Relaxed structures: WB

Films of WB with (100) faces were cut to different thicknesses. Each has the bulk's composition, and bare surfaces. The in-plane lattice was held at the bulk's, and all atoms relaxed.

The (100) surface of WB (I41/amd), 4.7 Å film, relaxed in r2SCAN:
24
Lattice="16.8961 0 0 0 3.1289 0 0 0 16.1197" pbc="T T F"
B 6.82 0 6.501
B 5.852 1.564 6.501
B 1.695 0 6.555
W 9.303 0 6.636
W 15.951 0 6.626
W 3.369 1.564 6.636
B 10.977 1.564 6.555
W 13.618 1.564 6.626
B 2.66 0 8.06
W 5.122 0 8.06
W 11.773 0 8.06
B 14.205 0 8.06
W 0.899 1.564 8.06
W 7.55 1.564 8.06
B 10.012 1.564 8.06
B 15.363 1.564 8.06
W 9.303 0 9.483
W 15.951 0 9.494
W 3.369 1.564 9.483
W 13.618 1.564 9.494
B 1.695 0 9.565
B 6.82 0 9.618
B 5.852 1.564 9.618
B 10.977 1.564 9.565

The (100) surface of WB (I41/amd), 4.7 Å film, relaxed in PBEsol:
24
Lattice="16.8608 0 0 0 3.1197 0 0 0 16.1197" pbc="T T F"
B 6.805 0 6.512
B 5.841 1.56 6.512
B 1.678 0 6.559
W 9.288 0 6.638
W 15.921 0 6.628
W 3.357 1.56 6.638
B 10.968 1.56 6.559
W 13.585 1.56 6.628
B 2.651 0 8.06
W 5.109 0 8.06
W 11.752 0 8.06
B 14.174 0 8.06
W 0.894 1.56 8.06
W 7.537 1.56 8.06
B 9.994 1.56 8.06
B 15.333 1.56 8.06
W 9.288 0 9.482
W 15.921 0 9.492
W 3.357 1.56 9.482
W 13.585 1.56 9.492
B 1.678 0 9.56
B 6.805 0 9.608
B 5.841 1.56 9.608
B 10.968 1.56 9.56

The (100) surface of WB (I41/amd), 6.2 Å film, relaxed in r2SCAN:
32
Lattice="16.8961 0 0 0 3.1289 0 0 0 17.6796" pbc="T T F"
B 1.788 0 6.506
B 6.81 0 6.537
B 5.862 1.564 6.537
B 10.884 1.564 6.506
W 15.993 0 6.574
W 13.575 1.564 6.574
W 9.277 0 6.697
W 3.395 1.564 6.697
W 11.782 0 7.94
W 0.891 1.564 7.94
B 14.246 0 7.975
B 15.322 1.564 7.975
B 2.679 0 8.115
W 5.128 0 8.121
W 7.544 1.564 8.121
B 9.993 1.564 8.115
B 1.545 0 9.565
W 15.992 0 9.559
B 11.127 1.564 9.565
W 13.576 1.564 9.559
B 6.874 0 9.705
W 9.339 0 9.739
W 3.334 1.564 9.739
B 5.798 1.564 9.705
W 11.844 0 10.983
W 0.829 1.564 10.983
W 5.127 0 11.106
B 14.31 0 11.143
W 7.545 1.564 11.106
B 15.258 1.564 11.143
B 2.436 0 11.174
B 10.236 1.564 11.174

The (100) surface of WB (I41/amd), 6.2 Å film, relaxed in PBEsol:
32
Lattice="16.8608 0 0 0 3.1197 0 0 0 17.6796" pbc="T T F"
B 1.757 0 6.514
B 6.796 0 6.539
B 5.85 1.56 6.539
B 10.889 1.56 6.514
W 15.96 0 6.588
W 13.546 1.56 6.588
W 9.27 0 6.69
W 3.376 1.56 6.69
W 11.758 0 7.958
B 14.215 0 7.99
W 0.887 1.56 7.958
B 15.292 1.56 7.99
B 2.669 0 8.109
W 5.114 0 8.111
W 7.532 1.56 8.111
B 9.976 1.56 8.109
B 1.546 0 9.57
W 15.963 0 9.568
B 11.1 1.56 9.57
W 13.544 1.56 9.568
B 6.861 0 9.69
W 9.318 0 9.721
W 3.328 1.56 9.721
B 5.784 1.56 9.69
W 11.806 0 10.989
W 0.839 1.56 10.989
W 5.116 0 11.092
B 14.28 0 11.141
W 7.53 1.56 11.092
B 15.226 1.56 11.141
B 2.458 0 11.165
B 10.187 1.56 11.165

The (100) surface of WB (I41/amd), 7.8 Å film, relaxed in r2SCAN:
40
Lattice="16.8961 0 0 0 3.1289 0 0 0 19.2394" pbc="T T F"
B 1.673 0 6.519
B 6.797 0 6.466
B 5.875 1.564 6.466
B 10.999 1.564 6.519
W 15.994 0 6.603
W 13.574 1.564 6.603
W 9.324 0 6.651
W 3.348 1.564 6.651
W 5.124 0 8.042
W 11.806 0 8.003
B 14.245 0 8.021
W 0.867 1.564 8.003
W 7.548 1.564 8.042
B 15.324 1.564 8.021
B 2.638 0 8.069
B 10.034 1.564 8.069
B 1.579 0 9.62
B 6.85 0 9.62
W 9.342 0 9.62
W 15.998 0 9.62
W 3.33 1.564 9.62
B 5.822 1.564 9.62
B 11.093 1.564 9.62
W 13.57 1.564 9.62
B 2.638 0 11.17
W 5.124 0 11.198
W 11.806 0 11.236
B 14.245 0 11.218
W 0.867 1.564 11.236
W 7.548 1.564 11.198
B 10.034 1.564 11.17
B 15.324 1.564 11.218
W 9.324 0 12.589
W 15.994 0 12.636
W 3.348 1.564 12.589
W 13.574 1.564 12.636
B 1.673 0 12.72
B 10.999 1.564 12.72
B 6.797 0 12.774
B 5.875 1.564 12.774

The (100) surface of WB (I41/amd), 7.8 Å film, relaxed in PBEsol:
40
Lattice="16.8608 0 0 0 3.1197 0 0 0 19.2394" pbc="T T F"
B 1.662 0 6.531
B 6.786 0 6.481
B 5.859 1.56 6.481
B 10.984 1.56 6.531
W 15.961 0 6.611
W 13.546 1.56 6.611
W 9.306 0 6.655
W 3.339 1.56 6.655
W 5.111 0 8.044
W 11.779 0 8.012
B 14.21 0 8.028
W 0.867 1.56 8.012
W 7.534 1.56 8.044
B 15.297 1.56 8.028
B 2.635 0 8.073
B 10.011 1.56 8.073
B 1.574 0 9.62
B 6.835 0 9.62
W 9.32 0 9.62
W 15.966 0 9.62
W 3.326 1.56 9.62
B 5.81 1.56 9.62
B 11.071 1.56 9.62
W 13.541 1.56 9.62
B 2.635 0 11.166
W 5.111 0 11.195
W 11.779 0 11.228
B 14.21 0 11.212
W 0.867 1.56 11.228
W 7.534 1.56 11.195
B 10.011 1.56 11.166
B 15.297 1.56 11.212
W 9.306 0 12.585
W 15.961 0 12.628
W 3.339 1.56 12.585
W 13.546 1.56 12.628
B 1.662 0 12.708
B 10.984 1.56 12.708
B 6.786 0 12.759
B 5.859 1.56 12.759
